Relaxed structures: GaAl3PAs3

One point defect at a time was put into GaAl3PAs3: Al vacancy (next to 4 As); As vacancy (next to 3 Al and 1 Ga); Cu interstitial. The perfect cell has 32 atoms. Its lattice was held, and the atoms relaxed.

GaAl3PAs3 (P3m1), relaxed in r2SCAN+D4:
{"group": "P3m1", "cell": {"a": 3.955, "c": 13.004}, "sites": [["Al", "1a", 0, 0, 0.2549], ["Al", "1a", 0, 0, 0.7484], ["Al", "1c", "2/3", "1/3", 0.4945], ["As", "1a", 0, 0, 0.0658], ["As", "1a", 0, 0, 0.5596], ["As", "1c", "2/3", "1/3", 0.8124], ["Ga", "1c", "2/3", "1/3", 0.0007], ["P", "1c", "2/3", "1/3", 0.3118]]}

A neutral Al vacancy (next to 4 As) in GaAl3PAs3 (P3m1), 32-atom cell, spin-polarized, relaxed in r2SCAN:
{"group": "P3m1", "cell": {"a": 7.938, "c": 13.059}, "sites": [["Al", "1a", 0, 0, 0.2553], ["Al", "1b", "1/3", "2/3", 0.4946], ["Al", "3d", 0.0013, 0.5007, 0.7476], ["Al", "3d", 0.3314, 0.1657, 0.4968], ["Al", "3d", 0.5, 0, 0.2558], ["As", "1a", 0, 0, 0.0653], ["As", "1a", 0, 0, 0.5631], ["As", "1b", "1/3", "2/3", 0.8132], ["As", "3d", 0.0004, 0.5002, 0.5595], ["As", "3d", 0.3281, 0.164, 0.8106], ["As", "3d", 0.5003, 0.0005, 0.0659], ["Ga", "1b", "1/3", "2/3", 0.0014], ["Ga", "3d", 0.3341, 0.167, 0.9972], ["P", "1b", "1/3", "2/3", 0.312], ["P", "3d", 0.3326, 0.1663, 0.3128]]}

A neutral Al vacancy (next to 4 As) in GaAl3PAs3 (P3m1), 32-atom cell, spin-polarized, relaxed in PBEsol:
{"group": "P3m1", "cell": {"a": 7.929, "c": 13.029}, "sites": [["Al", "1a", 0, 0, 0.2554], ["Al", "1b", "1/3", "2/3", 0.495], ["Al", "3d", 0.3257, 0.1628, 0.4981], ["Al", "3d", 0.5002, 0.0005, 0.2562], ["Al", "3d", 0.5004, 0.0008, 0.7482], ["As", "1a", 0, 0, 0.0651], ["As", "1a", 0, 0, 0.5755], ["As", "1b", "1/3", "2/3", 0.8129], ["As", "3d", 0.3157, 0.1579, 0.8074], ["As", "3d", 0.5002, 0.0004, 0.5592], ["As", "3d", 0.5008, 0.0015, 0.065], ["Ga", "1b", "1/3", "2/3", 0.0012], ["Ga", "3d", 0.333, 0.1665, 0.9949], ["P", "1b", "1/3", "2/3", 0.3114], ["P", "3d", 0.3319, 0.1659, 0.3133]]}

A neutral Al vacancy (next to 4 As) in GaAl3PAs3 (P3m1), 32-atom cell, spin-polarized, relaxed in r2SCAN+D4:
{"group": "P3m1", "cell": {"a": 7.911, "c": 13.004}, "sites": [["Al", "1b", "1/3", "2/3", 0.2554], ["Al", "1c", "2/3", "1/3", 0.4946], ["Al", "3d", 0.168, 0.3359, 0.4973], ["Al", "3d", 0.3331, 0.1666, 0.2558], ["Al", "3d", 0.3342, 0.1671, 0.7479], ["As", "1b", "1/3", "2/3", 0.0654], ["As", "1b", "1/3", "2/3", 0.5655], ["As", "1c", "2/3", "1/3", 0.8133], ["As", "3d", 0.1711, 0.3421, 0.8097], ["As", "3d", 0.3324, 0.1662, 0.0656], ["As", "3d", 0.3338, 0.1669, 0.5595], ["Ga", "1c", "2/3", "1/3", 0.0015], ["Ga", "3d", 0.1666, 0.3331, 0.9966], ["P", "1c", "2/3", "1/3", 0.3117], ["P", "3d", 0.1671, 0.3342, 0.313]]}

A neutral As vacancy (next to 3 Al and 1 Ga) in GaAl3PAs3 (P3m1), 32-atom cell, spin-polarized, relaxed in r2SCAN:
{"group": "P3m1", "cell": {"a": 7.938, "c": 13.059}, "sites": [["Al", "1a", 0, 0, 0.4951], ["Al", "1c", "2/3", "1/3", 0.2564], ["Al", "1c", "2/3", "1/3", 0.7475], ["Al", "3d", 0.0016, 0.5008, 0.4955], ["Al", "3d", 0.1654, 0.3308, 0.7537], ["Al", "3d", 0.1654, 0.3308, 0.2518], ["As", "1c", "2/3", "1/3", 0.0678], ["As", "1c", "2/3", "1/3", 0.5589], ["As", "3d", 0.1612, 0.3224, 0.061], ["As", "3d", 0.1658, 0.3316, 0.5639], ["As", "3d", 0.5016, 0.0032, 0.8158], ["Ga", "1a", 0, 0, 0.9659], ["Ga", "3d", 0.0024, 0.5012, 0.0051], ["P", "1a", 0, 0, 0.3128], ["P", "3d", 0.0019, 0.501, 0.3117]]}

A neutral As vacancy (next to 3 Al and 1 Ga) in GaAl3PAs3 (P3m1), 32-atom cell, spin-polarized, relaxed in PBEsol:
{"group": "P3m1", "cell": {"a": 7.929, "c": 13.029}, "sites": [["Al", "1a", 0, 0, 0.4951], ["Al", "1c", "2/3", "1/3", 0.2578], ["Al", "1c", "2/3", "1/3", 0.7468], ["Al", "3d", 0.0029, 0.5015, 0.4959], ["Al", "3d", 0.163, 0.326, 0.7564], ["Al", "3d", 0.165, 0.3301, 0.2509], ["As", "1c", "2/3", "1/3", 0.0687], ["As", "1c", "2/3", "1/3", 0.5577], ["As", "3d", 0.1597, 0.3194, 0.0589], ["As", "3d", 0.1654, 0.3308, 0.5655], ["As", "3d", 0.5018, 0.0035, 0.8163], ["Ga", "1a", 0, 0, 0.9589], ["Ga", "3d", 0.0019, 0.501, 0.0054], ["P", "1a", 0, 0, 0.3125], ["P", "3d", 0.0031, 0.5015, 0.3113]]}

A neutral As vacancy (next to 3 Al and 1 Ga) in GaAl3PAs3 (P3m1), 32-atom cell, spin-polarized, relaxed in r2SCAN+D4:
{"group": "P3m1", "cell": {"a": 7.911, "c": 13.004}, "sites": [["Al", "1a", 0, 0, 0.4951], ["Al", "1c", "2/3", "1/3", 0.2569], ["Al", "1c", "2/3", "1/3", 0.7474], ["Al", "3d", 0.002, 0.501, 0.4958], ["Al", "3d", 0.1643, 0.3285, 0.7549], ["Al", "3d", 0.1652, 0.3304, 0.2513], ["As", "1c", "2/3", "1/3", 0.0682], ["As", "1c", "2/3", "1/3", 0.5586], ["As", "3d", 0.1607, 0.3213, 0.0602], ["As", "3d", 0.1656, 0.3311, 0.5646], ["As", "3d", 0.5017, 0.0033, 0.8158], ["Ga", "1a", 0, 0, 0.9632], ["Ga", "3d", 0.0021, 0.501, 0.005], ["P", "1a", 0, 0, 0.3127], ["P", "3d", 0.0024, 0.5012, 0.3116]]}

A neutral Cu interstitial in GaAl3PAs3 (P3m1), 32-atom cell, relaxed in r2SCAN:
{"group": "P3m1", "cell": {"a": 7.938, "c": 13.059}, "sites": [["Al", "1a", 0, 0, 0.2488], ["Al", "1a", 0, 0, 0.7471], ["Al", "1b", "1/3", "2/3", 0.4963], ["Al", "3d", 0.0003, 0.5001, 0.7477], ["Al", "3d", 0.0059, 0.5029, 0.2524], ["Al", "3d", 0.3346, 0.1673, 0.4949], ["As", "1a", 0, 0, 0.062], ["As", "1a", 0, 0, 0.5587], ["As", "1b", "1/3", "2/3", 0.8115], ["As", "3d", 0.0002, 0.5001, 0.5594], ["As", "3d", 0.3333, 0.1667, 0.8111], ["As", "3d", 0.5001, 0.0002, 0.0648], ["Cu", "1c", "2/3", "1/3", 0.3411], ["Ga", "1b", "1/3", "2/3", 0.9996], ["Ga", "3d", 0.3342, 0.1671, 0.9992], ["P", "1b", "1/3", "2/3", 0.3137], ["P", "3d", 0.3299, 0.1649, 0.312]]}

A neutral Cu interstitial in GaAl3PAs3 (P3m1), 32-atom cell, relaxed in PBEsol:
{"group": "P3m1", "cell": {"a": 7.929, "c": 13.029}, "sites": [["Al", "1a", 0, 0, 0.249], ["Al", "1a", 0, 0, 0.7451], ["Al", "1b", "1/3", "2/3", 0.4951], ["Al", "3d", 0.0005, 0.5003, 0.7476], ["Al", "3d", 0.0042, 0.5021, 0.253], ["Al", "3d", 0.3363, 0.1682, 0.4939], ["As", "1a", 0, 0, 0.0615], ["As", "1a", 0, 0, 0.5564], ["As", "1b", "1/3", "2/3", 0.8121], ["As", "3d", 0.0009, 0.5004, 0.5591], ["As", "3d", 0.3328, 0.1664, 0.8105], ["As", "3d", 0.5002, 0.0005, 0.0644], ["Cu", "1c", "2/3", "1/3", 0.3575], ["Ga", "1b", "1/3", "2/3", 0.0001], ["Ga", "3d", 0.334, 0.167, 0.9985], ["P", "1b", "1/3", "2/3", 0.3126], ["P", "3d", 0.3313, 0.1657, 0.3109]]}

A neutral Cu interstitial in GaAl3PAs3 (P3m1), 32-atom cell, relaxed in r2SCAN+D4:
{"group": "P3m1", "cell": {"a": 7.911, "c": 13.004}, "sites": [["Al", "1a", 0, 0, 0.2486], ["Al", "1a", 0, 0, 0.7469], ["Al", "1b", "1/3", "2/3", 0.4961], ["Al", "3d", 0.0004, 0.5002, 0.7477], ["Al", "3d", 0.0055, 0.5028, 0.2525], ["Al", "3d", 0.3346, 0.1673, 0.4947], ["As", "1a", 0, 0, 0.0618], ["As", "1a", 0, 0, 0.5585], ["As", "1b", "1/3", "2/3", 0.8116], ["As", "3d", 0.0003, 0.5002, 0.5593], ["As", "3d", 0.3333, 0.1666, 0.811], ["As", "3d", 0.5001, 0.0003, 0.0648], ["Cu", "1c", "2/3", "1/3", 0.3445], ["Ga", "1b", "1/3", "2/3", 0.9997], ["Ga", "3d", 0.3342, 0.1671, 0.9991], ["P", "1b", "1/3", "2/3", 0.3134], ["P", "3d", 0.3297, 0.1648, 0.3117]]}
